Tetragonal Ta2Ga3Ag3 from first principles

Ta2Ga3Ag3 was derived from TaPd3 (I4/mmm) by replacing Pd by Ga, then replacing 50% of the Ga by Ag in an ordered pattern.

How was it computed?
VASP relaxed the cell in PBE, with PBE PAW potentials (Ga_d, Ag, Ta_pv), a 450 eV cutoff, Gaussian smearing of 0.1 eV. A copy was also relaxed with the machine-learned potential MACE-MPA-0.

Computing times, on virtual CPUs of a shared server
Method | k-points | One run
PBE (VASP) | 9×9×7 | 4.6 min on 1 CPU
rSCAN (VASP) | 9×9×7 | 2.3 min on 8 CPUs
MACE-MPA-0 | n/a | under 1 s on 1 CPU
One run is the wall time to compute the 8-atom cell from scratch, at fixed geometry with those k-points, plus any analysis of its bands, orbitals and charges, which differs between methods.

The cell's proportions changed by 64% as it relaxed. A machine-learned potential finds that this structure, once disturbed, distorts and gains at least 222 meV per atom. The density of states is a broadened average over interpolated bands, and can be 20% or more from the value at the Fermi level itself.

Where are the atoms?
The crystal is tetragonal (P-4m2). Its primitive cell in POSCAR format:
Ta2Ga3Ag3
1.0
-2.2812 2.2812 3.2259
2.2812 -2.2812 3.2259
4.6483 4.6483 0
Ag Ga Ta
3 3 2
Direct
0.5 0.5 0.0029
0 0 0.4971
0 0.5 0.75
0.5 0 0.25
0 0.5 0.25
0.5 0 0.75
0 0 0.0057
0.5 0.5 0.4943

What does the calculation predict?
Property | PBE | MACE-MPA-0
Formation energy (eV/atom) | 0.264 | 0.261
Volume per atom (Å³) | 17.10 | 16.90
Density of states within 0.4 eV of E_F (states/eV per atom) | 0.73 | n/a

It has no band gap in PBE, and the states at the Fermi level are mainly Ta d.

What is known of its stability?
At 0 K, MACE-MPA-0 finds it unstable, with imaginary vibration at the zone centre (down to 42i cm⁻¹). In PBE it is unstable against its elements.